Relaxed structures: HfZrTiN3

Biaxial strain was applied to HfZrTiN3 in the (001) plane. Positive strain is tensile. Indices refer to the conventional cell of the ordered crystal (Imm2). The atoms and the rest of the lattice relaxed, so that the only stress is the imposed one.

HfZrTiN3 (Imm2), -1.6% biaxial strain in the (001) plane, relaxed in PBE (VASP):
{"group": "Imm2", "cell": {"a": 3.116, "b": 4.408, "c": 9.614}, "sites": [["Hf", "2b", 0, 0.5, 0.6687], ["N", "2a", 0, 0, 0.328], ["N", "2a", 0, 0, 0.6732], ["N", "2a", 0, 0, 0.999], ["Ti", "2b", 0, 0.5, 0.3351], ["Zr", "2b", 0, 0.5, 0.9959]]}

HfZrTiN3 (Imm2), -0.8% biaxial strain in the (001) plane, relaxed in PBE (VASP):
{"group": "Imm2", "cell": {"a": 3.141, "b": 4.444, "c": 9.556}, "sites": [["Hf", "2b", 0, 0.5, 0.6684], ["N", "2a", 0, 0, 0.3282], ["N", "2a", 0, 0, 0.6732], ["N", "2a", 0, 0, 0.999], ["Ti", "2b", 0, 0.5, 0.3348], ["Zr", "2b", 0, 0.5, 0.9964]]}

HfZrTiN3 (Imm2), +0.8% biaxial strain in the (001) plane, relaxed in PBE (VASP):
{"group": "Imm2", "cell": {"a": 3.192, "b": 4.516, "c": 9.447}, "sites": [["Hf", "2b", 0, 0.5, 0.6678], ["N", "2a", 0, 0, 0.3284], ["N", "2a", 0, 0, 0.6729], ["N", "2a", 0, 0, 0.9989], ["Ti", "2b", 0, 0.5, 0.3345], ["Zr", "2b", 0, 0.5, 0.9974]]}

HfZrTiN3 (Imm2), +1.6% biaxial strain in the (001) plane, relaxed in PBE (VASP):
{"group": "Imm2", "cell": {"a": 3.217, "b": 4.552, "c": 9.398}, "sites": [["Hf", "2b", 0, 0.5, 0.6675], ["N", "2a", 0, 0, 0.3286], ["N", "2a", 0, 0, 0.6728], ["N", "2a", 0, 0, 0.9989], ["Ti", "2b", 0, 0.5, 0.3341], ["Zr", "2b", 0, 0.5, 0.998]]}

HfZrTiN3 (Imm2), +1.6% biaxial strain in the (001) plane, other dimensions held, relaxed in PBE (VASP):
{"group": "Imm2", "cell": {"a": 3.217, "b": 4.552, "c": 9.5}, "sites": [["Hf", "2b", 0, 0.5, 0.668], ["N", "2a", 0, 0, 0.3283], ["N", "2a", 0, 0, 0.6725], ["N", "2a", 0, 0, 0.9995], ["Ti", "2b", 0, 0.5, 0.3344], ["Zr", "2b", 0, 0.5, 0.9973]]}
